Crystal record: TiV3Sn2Ge2 (P3m1)

This crystal was modelled from TiV3In2C2 (P3m1) by replacing C by Ge, then replacing In by Sn.

Structure relaxed by r2SCAN in our DFT code. Relaxed separately: PBEsol (VASP), the machine-learned potential PET-OMat-S and LDA (our DFT code).

Computing times, on virtual CPUs of a shared AMD EPYC server
Method | k-points | One run
r2SCAN (our DFT code) | 14×14×3 | 2 min on 2 CPUs
r2SCAN (VASP) | 14×14×3 | not given
PBEsol (VASP) | 14×14×3 | not given
LDA (our DFT code) | 14×14×3 | 75 s on 1 CPU
PET-OMat-S | n/a | under 1 s on 1 CPU
PBEsol+DMFT (w2dynamics) | 12×12×2 | not given
One run is the wall time to compute the 8-atom cell from scratch, at fixed geometry with those k-points, plus any analysis of its bands, orbitals and charges, which differs between methods. DMFT's k-points and times are for primitive cells, which can have fewer atoms, and one run covers its bands and all the iterations of its loop.

r2SCAN tends to overstate a metal's moments. The density of states is a broadened average over interpolated bands, and can be 20% or more from the value at the Fermi level itself. The spins were started parallel, and another order may lie lower.

The crystal is trigonal (P3m1). Its primitive cell in extended XYZ format, in Å:
8
Lattice="3.5396 0 0 -1.7698 3.0654 0 0 0 13.3229" pbc="T T T"
Ge 1.77 1.022 5.682
Ge 1.77 1.022 12.154
Ti 0 0 0.334
V 0 0 4.267
V 0 2.044 7.077
V 0 2.044 10.778
Sn 0 0 8.917
Sn 0 2.044 2.34

Property | Method and value
Formation energy (eV/atom) | PBEsol gives −0.074, PET-OMat-S gives −0.019, LDA gives −0.086
Spin moment per atom (μB) | PBEsol gives 0.02, LDA gives 0.00
Volume per atom (Å³) | PBEsol gives 17.31, PET-OMat-S gives 18.06, LDA gives 16.80
Bulk modulus (GPa) | PET-OMat-S gives 108
Density of states at E_F (states/eV per atom) | PBEsol gives 0.65, LDA gives 0.63

The hybrid HSE06 in our DFT code has no result, as its electronic state failed the program's own checks. Dynamical mean-field theory (PBEsol+DMFT in w2dynamics; U = 3.7 eV and J = 0.57 eV on Ti d; U = 4.9 eV and J = 0.64 eV on V d) describes the paramagnet at 600 K. Such results depend on U and J. The paramagnet is a Fermi liquid. It has a mass enhancement of 1.5 and no large unscreened d moment.

At 0 K, PET-OMat-S finds no imaginary vibration in a supercell of 32 atoms.